Relaxed structures: Ba2ZrPdO6

In Ba2ZrPdO6, one Zr atom in 4 was replaced by Ti, V or Ta. All runs used one cell of 40 atoms, in which the atoms and the lattice relaxed.

Ba2ZrPdO6 (Fm-3m), relaxed in SCAN+rVV10 (VASP):
{"group": "Fm-3m", "cell": {"a": 8.16}, "sites": [["Ba", "8c", 0.25, 0.25, 0.25], ["O", "24e", 0, 0, 0.2455], ["Pd", "4a", 0, 0, 0], ["Zr", "4b", 0, 0, 0.5]]}

Ba2ZrPdO6 (Fm-3m), relaxed in HISS (our DFT code):
{"group": "Fm-3m", "cell": {"a": 8.119}, "sites": [["Ba", "8c", 0.25, 0.25, 0.25], ["O", "24e", 0, 0, 0.2447], ["Pd", "4a", 0, 0, 0], ["Zr", "4b", 0, 0, 0.5]]}

Ti substituting for Zr in Ba2ZrPdO6 (Fm-3m), 1 in 4, relaxed in r2SCAN (our DFT code):
{"group": "Pm-3m", "cell": {"a": 8.148}, "sites": [["Ba", "8g", 0.252, 0.252, 0.252], ["O", "6e", 0, 0, 0.2461], ["O", "6f", 0.2541, 0.5, 0.5], ["O", "12h", 0, 0.2547, 0.5], ["Pd", "1a", 0, 0, 0], ["Pd", "3c", 0, 0.5, 0.5], ["Ti", "1b", 0.5, 0.5, 0.5], ["Zr", "3d", 0, 0, 0.5]]}

Ti substituting for Zr in Ba2ZrPdO6 (Fm-3m), 1 in 4, relaxed in PBEsol (our DFT code):
{"group": "Pm-3m", "cell": {"a": 8.091}, "sites": [["Ba", "8g", 0.2519, 0.2519, 0.2519], ["O", "6e", 0, 0, 0.2458], ["O", "6f", 0.2537, 0.5, 0.5], ["O", "12h", 0, 0.2549, 0.5], ["Pd", "1a", 0, 0, 0], ["Pd", "3c", 0, 0.5, 0.5], ["Ti", "1b", 0.5, 0.5, 0.5], ["Zr", "3d", 0, 0, 0.5]]}

Ti substituting for Zr in Ba2ZrPdO6 (Fm-3m), 1 in 4, relaxed in SCAN+rVV10 (VASP):
{"group": "Pm-3m", "cell": {"a": 8.118}, "sites": [["Ba", "8g", 0.252, 0.252, 0.252], ["O", "6e", 0, 0, 0.2458], ["O", "6f", 0.2539, 0.5, 0.5], ["O", "12h", 0, 0.2551, 0.5], ["Pd", "1a", 0, 0, 0], ["Pd", "3c", 0, 0.5, 0.5], ["Ti", "1b", 0.5, 0.5, 0.5], ["Zr", "3d", 0, 0, 0.5]]}

Ti substituting for Zr in Ba2ZrPdO6 (Fm-3m), 1 in 4, relaxed in HISS (our DFT code):
{"group": "Pm-3m", "cell": {"a": 8.073}, "sites": [["Ba", "8g", 0.252, 0.252, 0.252], ["O", "6e", 0, 0, 0.2451], ["O", "6f", 0.2534, 0.5, 0.5], ["O", "12h", 0, 0.2558, 0.5], ["Pd", "1a", 0, 0, 0], ["Pd", "3c", 0, 0.5, 0.5], ["Ti", "1b", 0.5, 0.5, 0.5], ["Zr", "3d", 0, 0, 0.5]]}

V substituting for Zr in Ba2ZrPdO6 (Fm-3m), 1 in 4, spin-polarized, relaxed in r2SCAN (our DFT code):
{"group": "Pm-3m", "cell": {"a": 8.15}, "sites": [["Ba", "8g", 0.2519, 0.2519, 0.2519], ["O", "6e", 0, 0, 0.2459], ["O", "6f", 0.2646, 0.5, 0.5], ["O", "12h", 0, 0.2543, 0.5], ["Pd", "1a", 0, 0, 0], ["Pd", "3c", 0, 0.5, 0.5], ["V", "1b", 0.5, 0.5, 0.5], ["Zr", "3d", 0, 0, 0.5]]}

V substituting for Zr in Ba2ZrPdO6 (Fm-3m), 1 in 4, spin-polarized, relaxed in PBEsol (our DFT code):
{"group": "Pm-3m", "cell": {"a": 8.092}, "sites": [["Ba", "8g", 0.2519, 0.2519, 0.2519], ["O", "6e", 0, 0, 0.2456], ["O", "6f", 0.2636, 0.5, 0.5], ["O", "12h", 0, 0.2545, 0.5], ["Pd", "1a", 0, 0, 0], ["Pd", "3c", 0, 0.5, 0.5], ["V", "1b", 0.5, 0.5, 0.5], ["Zr", "3d", 0, 0, 0.5]]}

V substituting for Zr in Ba2ZrPdO6 (Fm-3m), 1 in 4, spin-polarized, relaxed in SCAN+rVV10 (VASP):
{"group": "Pm-3m", "cell": {"a": 8.121}, "sites": [["Ba", "8g", 0.252, 0.252, 0.252], ["O", "6e", 0, 0, 0.2455], ["O", "6f", 0.264, 0.5, 0.5], ["O", "12h", 0, 0.2547, 0.5], ["Pd", "1a", 0, 0, 0], ["Pd", "3c", 0, 0.5, 0.5], ["V", "1b", 0.5, 0.5, 0.5], ["Zr", "3d", 0, 0, 0.5]]}

Ta substituting for Zr in Ba2ZrPdO6 (Fm-3m), 1 in 4, spin-polarized, relaxed in r2SCAN (our DFT code):
{"group": "Pm-3m", "cell": {"a": 8.19}, "sites": [["Ba", "8g", 0.2494, 0.2494, 0.2494], ["O", "6e", 0, 0, 0.2455], ["O", "6f", 0.2574, 0.5, 0.5], ["O", "12h", 0, 0.2535, 0.5], ["Pd", "1a", 0, 0, 0], ["Pd", "3c", 0, 0.5, 0.5], ["Ta", "1b", 0.5, 0.5, 0.5], ["Zr", "3d", 0, 0, 0.5]]}

Ta substituting for Zr in Ba2ZrPdO6 (Fm-3m), 1 in 4, spin-polarized, relaxed in PBEsol (our DFT code):
{"group": "Pm-3m", "cell": {"a": 8.132}, "sites": [["Ba", "8g", 0.2493, 0.2493, 0.2493], ["O", "6e", 0, 0, 0.2452], ["O", "6f", 0.2562, 0.5, 0.5], ["O", "12h", 0, 0.2537, 0.5], ["Pd", "1a", 0, 0, 0], ["Pd", "3c", 0, 0.5, 0.5], ["Ta", "1b", 0.5, 0.5, 0.5], ["Zr", "3d", 0, 0, 0.5]]}

Ta substituting for Zr in Ba2ZrPdO6 (Fm-3m), 1 in 4, spin-polarized, relaxed in SCAN+rVV10 (VASP):
{"group": "Pm-3m", "cell": {"a": 8.16}, "sites": [["Ba", "8g", 0.2495, 0.2495, 0.2495], ["O", "6e", 0, 0, 0.2452], ["O", "6f", 0.257, 0.5, 0.5], ["O", "12h", 0, 0.254, 0.5], ["Pd", "1a", 0, 0, 0], ["Pd", "3c", 0, 0.5, 0.5], ["Ta", "1b", 0.5, 0.5, 0.5], ["Zr", "3d", 0, 0, 0.5]]}
